Monoclinic ZrWO5 from first principles

This crystal was built from TiWO5 (Pm; itself made from Ta2O5 by substitution) by replacing Ti by Zr, then rearranging the Zr and W atoms into a pattern of space group C2.

PBE: plane-wave DFT, gave the structure
PBE0: hybrid DFT, at the PBE geometry
MACE-MPA-0: machine-learned potential, relaxed for itself

Computing times, on virtual CPUs of a shared Intel Xeon (Granite Rapids) server
Method | k-points | One run
PBE | 4×3×3 | 2.1 min on 1 CPU
r2SCAN+rVV10 | 4×3×3 | 1.9 min on 1 CPU
PBE0 | 2×2×2 | 3.3 min on 2 CPUs
MACE-MPA-0 | n/a | under 1 s on 1 CPU
One run is the wall time to compute the 21-atom cell from scratch, at fixed geometry with those k-points, plus any analysis of its bands, orbitals and charges, which differs between methods.

An atom moved by 0.9 Å as the cell relaxed, so its bonds may not be those that it was built with. Spin-orbit coupling is left out of the properties listed below, though the crystal holds W.

Property | Method and value
Band gap (eV) | PBE gives 1.58, PBE0 gives 3.59
Formation energy (eV/atom) | PBE gives −2.648
Volume per atom (Å³) | PBE gives 14.72, MACE-MPA-0 gives 15.05
Bulk modulus (GPa) | MACE-MPA-0 gives 171

In PBE the gap is indirect; the valence edge is mainly O p; the conduction edge is mainly W d.

At 0 K, MACE-MPA-0 finds no imaginary vibration in a supercell of 42 atoms.

data_ZrWO5
_symmetry_space_group_name_H-M 'C2'
_symmetry_Int_Tables_number 5
_cell_length_a 8.721
_cell_length_b 13.701
_cell_length_c 5.474
_cell_angle_alpha 90
_cell_angle_beta 109.04
_cell_angle_gamma 90
loop_
_atom_site_label
_atom_site_fract_x
_atom_site_fract_y
_atom_site_fract_z
O1 0.3227 0.1833 0.1786
O2 0 0.1829 0.5
O3 0.3403 0.4665 0.1595
O4 0 0.4651 0.5
O5 0.318 0.1459 0.649
O6 0 0.1902 0
O7 0.1439 0.0263 0.2931
O8 0 0.5255 0
O9 0 0.8315 0
O10 0.1868 0.3251 0.3796
Zr1 0 0.6797 0
W1 0.1646 0.1976 0.3315
W2 0 0.9638 0
Zr2 0.1718 0.4859 0.3478

Zr has 6 O at 1.96 to 2.21 Å.